Relaxed structures: NiAs2O6

One point defect at a time was put into NiAs2O6: As vacancy; Ni-on-As antisite; Ni interstitial. The perfect cell has 27 atoms. Its lattice was held, and the atoms relaxed.

A neutral As vacancy in NiAs2O6 (P-31m), 27-atom cell, spin-polarized, relaxed in PBE (VASP):
{"group": "R32", "cell": {"a": 8.402, "c": 13.447}, "sites": [["As", "6c", 0, 0, 0.3299], ["As", "9d", 0, 0.3118, 0], ["Ni", "9e", 0, 0.6891, 0.5], ["O", "18f", 0.0895, 0.2116, 0.4075], ["O", "18f", 0.0965, 0.2172, 0.7463], ["O", "18f", 0.1038, 0.5582, 0.7476]]}

A neutral Ni-on-As antisite in NiAs2O6 (P-31m), 27-atom cell, spin-polarized, relaxed in PBE (VASP):
{"group": "R32", "cell": {"a": 8.402, "c": 13.447}, "sites": [["As", "6c", 0, 0, 0.3318], ["As", "9d", 0, 0.3279, 0], ["Ni", "3a", 0, 0, 0], ["Ni", "9e", 0, 0.668, 0.5], ["O", "18f", 0.0918, 0.2129, 0.4086], ["O", "18f", 0.0943, 0.2137, 0.7447], ["O", "18f", 0.0988, 0.2174, 0.0765]]}

A neutral Ni interstitial in NiAs2O6 (P-31m), 27-atom cell, spin-polarized, relaxed in PBE (VASP):
{"group": "R3", "cell": {"a": 8.402, "c": 13.447}, "sites": [["As", "3a", 0, 0, 0.1457], ["As", "3a", 0, 0, 0.5232], ["As", "3a", 0, 0, 0.8344], ["As", "9b", 0, 0.3296, 0.8344], ["Ni", "3a", 0, 0, 0.3345], ["Ni", "9b", 0.0056, 0.6721, 0.6678], ["O", "9b", 0.0916, 0.2181, 0.5863], ["O", "9b", 0.0975, 0.2151, 0.9098], ["O", "9b", 0.0976, 0.2089, 0.2372], ["O", "9b", 0.2068, 0.4484, 0.7492], ["O", "9b", 0.2094, 0.0979, 0.4315], ["O", "9b", 0.2152, 0.0977, 0.7591]]}
